Relaxed structures: Fe2TeO6

One point defect at a time was put into Fe2TeO6: O vacancy (site 1 of 2); F interstitial. The perfect cell has 36 atoms. Its lattice was held, and the atoms relaxed.

Fe2TeO6 (P42/mnm), spin-polarized, not the ground state, relaxed in PBE:
{"group": "P4_2/mnm", "cell": {"a": 4.677, "c": 8.962}, "sites": [["Fe", "4e", 0, 0, 0.1682], ["O", "4f", 0.1871, 0.1871, 0], ["O", "8j", 0.1888, 0.1888, 0.3257], ["Te", "2b", 0, 0, 0.5]]}

A neutral O vacancy (site 1 of 2) in Fe2TeO6 (P42/mnm), 36-atom cell, spin-polarized, not the ground state, relaxed in PBE:
35
Lattice="-4.6769 4.6769 0 -4.6769 -4.6769 0 4.6769 0 8.962" pbc="T T T"
O -3.754 -3.754 0.008
Te -2.324 -2.324 0.002
O -0.897 -0.897 0.036
O -3.81 0.867 0.013
Te -2.406 2.271 0.017
O -5.66 -0.983 0.094
O -3.211 -1.384 1.501
Fe -4.698 -0.021 1.523
Fe 0.022 0.022 1.484
O -1.506 1.405 1.548
O -6.061 1.466 1.501
O -3.272 3.171 1.548
O -3.736 -3.736 2.761
O -5.569 -0.892 2.919
O -3.82 0.857 2.941
Fe -2.258 -2.258 3.006
O -0.806 -0.806 3.043
Fe -2.363 2.314 2.969
O -1.454 1.462 4.392
O -3.215 3.223 4.392
O -1.493 -3.277 4.537
O -3.277 -1.493 4.537
Te -4.699 -0.022 4.509
Te 0.167 0.167 4.492
Fe -2.354 2.323 5.901
Fe -2.215 -2.215 5.989
O -0.836 -0.836 5.959
O -3.777 0.899 5.965
O -0.924 3.753 5.984
O -1.5 -3.249 7.39
O -3.249 -1.5 7.39
O 1.422 -1.413 7.461
Fe -4.68 -0.003 7.508
O -1.413 1.422 7.461
Fe -0.117 -0.117 7.609

A neutral F interstitial in Fe2TeO6 (P42/mnm), 36-atom cell, spin-polarized, not the ground state, relaxed in PBE:
37
Lattice="-4.6769 4.6769 0 -4.6769 -4.6769 0 4.6769 0 8.962" pbc="T T T"
O -5.74 1.822 1.176
O -3.287 -1.525 1.416
Fe -0.015 -0.03 1.44
O -1.479 1.408 1.413
O -3.399 3.072 1.372
Fe -4.873 -0.024 1.471
F -6.775 0.207 2.289
Fe -2.303 -2.56 2.933
O -0.934 -0.992 3.039
O -3.864 0.843 3.031
Fe -2.369 2.323 3.021
O -4.077 -3.655 3.105
O -5.329 -1.306 3.179
Te -4.64 -0.121 4.507
Te -0.109 -0.054 4.501
O -3.288 3.266 4.514
O -1.433 -3.357 4.563
O -3.146 -1.465 4.565
O -1.601 1.283 4.577
Fe -2.393 2.306 5.942
Fe -2.357 -2.41 5.965
O -3.815 0.835 6.048
O 0.798 0.844 6.034
O -0.925 -0.943 6.076
O -0.874 3.734 6.058
O 1.392 -1.49 7.327
O -1.47 -3.25 7.358
O -3.276 -1.537 7.37
Fe -4.689 -0.009 7.449
O -1.49 1.473 7.351
Fe -0.06 -0.034 7.453
O 3.646 -0.761 8.803
O 0.937 0.756 8.847
Te 2.316 -2.283 8.883
O -1.011 -0.952 8.885
O -3.713 0.879 8.892
Te 2.268 2.249 8.913
